C8H5IN2O6 (P-1)

This crystal was derived from C8H5ClN2O6 (P-1) by replacing Cl by I.

How was it computed?
rVV10: plane-wave DFT (our DFT code), gave the structure
HSE06+D3(BJ): hybrid DFT (VASP), at the rVV10 geometry

Computing times, on virtual CPUs of a shared AMD EPYC server
Method | k-points | One run
rVV10 (our DFT code) | 4×2×2 | 52 s on 1 CPU
r2SCAN+D3(BJ) (VASP) | 4×2×2 | not given
v2-sregTM (VASP) | 4×2×2 | not given
HISS+SOC (our DFT code) | 2×1×1 | 2.5 min on 4 CPUs
HSE06+D3(BJ) (VASP) | 3×2×2 | not given
One run is the wall time to compute the 44-atom cell from scratch, at fixed geometry with those k-points, plus any analysis of its bands, orbitals and charges, which differs between methods. Semilocal runs correct the energies, forces and stresses of HSE06+D3(BJ) (VASP) for a coarse k-mesh, and a single run's time leaves them out.

Spin-orbit coupling is left out of the properties listed below, though the crystal holds I. The formation energy's elemental references include diamond-cubic C and the I2 molecule. The HSE06+D3(BJ) k-mesh is coarse, which can put its gap about 0.05 eV off.

Where are the atoms?
Triclinic, P-1 (No. 2), with a = 4.836 Å, b = 9.442 Å, c = 12.196 Å, α = 70.5°, β = 86.9°, γ = 88.5°
H 2i (0.257, 0.394, 0.6341), 2i (0.650, 0.008, 0.0670), 2i (0.074, 0.505, 0.1927), 2i (0.355, 0.382, 0.1786), 2i (0.281, 0.550, 0.0590)
C 2i (0.209, 0.278, 0.6829), 2i (0.025, 0.202, 0.6382), 2i (0.050, 0.949, 0.3020), 2i (0.927, 0.018, 0.1955), 2i (0.260, 0.053, 0.8503), 2i (0.328, 0.203, 0.7891), 2i (0.464, 0.725, 0.1608), 2i (0.281, 0.498, 0.1538)
N 2i (0.083, 0.712, 0.4768), 2i (0.992, 0.177, 0.1260)
O 2i (0.072, 0.383, 0.4542), 2i (0.679, 0.261, 0.5019), 2i (0.205, 0.200, 0.0622), 2i (0.826, 0.275, 0.1362), 2i (0.479, 0.574, 0.2015), 2i (0.297, 0.798, 0.0909)
I 2i (0.299, 0.081, 0.3661)

What does the calculation predict?
Method | Band gap (eV) | Formation energy (eV/atom) | Volume per atom (Å³) | Highest TO phonon at Γ (cm⁻¹)
rVV10 | 1.98 | −0.269 | 11.91 | 3135
HSE06+D3(BJ) | 3.21 | n/a | n/a | n/a

In rVV10 the gap is nearly direct; the valence edge is mainly I p; the conduction edge is mainly O p and N p. The machine-learned potential SevenNet-l3i5+D3(BJ) has no result, as it relaxes the crystal to another structure.

What is known of its stability?
At 0 K, rVV10 finds almost no stiffness against one strain.